Trigonal MgTiN2 from first principles

MgTiN2 was derived from ZnTiN2 (P3m1) by replacing Zn by Mg.

Method
We optimised the atoms and lattice with plane-wave r2SCAN in our DFT code, keeping the symmetry. We then ran the hybrid HSE06 (our DFT code) on the result. For comparison we relaxed it with PBEsol (our DFT code).

Computing times, on virtual CPUs of a shared AMD EPYC server
Method | k-points | One run
r2SCAN (our DFT code) | 13×13×7 | 37 s on 1 CPU
r2SCAN (VASP) | 13×13×7 | not given
PBEsol (our DFT code) | 13×13×7 | 26 s on 1 CPU
r2SCAN+rVV10 (VASP) | 13×13×7 | not given
TASK (VASP) | 13×13×7 | not given
DD-r2SCANH (our DFT code) | 8×8×4 | 48 s on 1 CPU
HSE06 (our DFT code) | 12×12×7 | 32 s on 4 CPUs
RPA@r2SCAN (VASP) | n/a | not given
One run is the wall time to compute the 4-atom cell from scratch, at fixed geometry with those k-points, plus any analysis of its bands, orbitals and charges, which differs between methods. One run of DD-r2SCANH (our DFT code) leaves out the run for its permittivity. The RPA's time for a cell covers about twenty starts of its program, on the primitive cell and several k-meshes, which count as one run.

Structure
The crystal is trigonal (P3m1). Its primitive cell in JSON:
{"lattice_angstrom": [[3.0789, 0.0, 0.0], [-1.5395, 2.6664, 0.0], [0.0, 0.0, 5.3066]], "species": ["N", "N", "Ti", "Mg"], "fractional": [[0.0, 0.0, 0.6239], [0.6667, 0.3333, 0.2052], [0.3333, 0.6667, 0.4526], [0.0, 0.0, 0.0046]]}

Mg has 4 N at 2.02 to 2.07 Å; Ti has 6 N at 2.00 to 2.21 Å.

Stability
At 0 K, PBEsol finds no imaginary vibration at the zone centre, though the machine-learned potential PET-OMat-S finds it unstable against strain. The RPA's numerical error is about 5 meV per atom in a crystal with a clear gap and 15 in one without, or at times three times that, so it doesn't resolve smaller differences. In RPA@r2SCAN (VASP), at the r2SCAN geometry, this crystal's formation energy from the elements is −1.270 eV/atom.

Properties
Property | Method and value
Band gap (eV) | r2SCAN gives 1.86, HSE06 gives 2.63, PBEsol gives 1.50
Formation energy (eV/atom) | r2SCAN gives −1.411, PBEsol gives −1.291
Volume per atom (Å³) | r2SCAN gives 10.89, PBEsol gives 10.79
Bulk modulus (GPa) | PBEsol gives 188
Shear modulus (GPa) | PBEsol gives 33
Highest TO phonon at Γ (cm⁻¹) | PBEsol gives 689

In r2SCAN the gap is indirect; the valence edge is mainly N p; the conduction edge is mainly Ti d. Local-orbital PBEsol in the program CP2K has no result, as it failed a test of convergence.

Experiment
A sample of this composition has been made, with a cell that fits Fm-3m (Wang et al., 2018).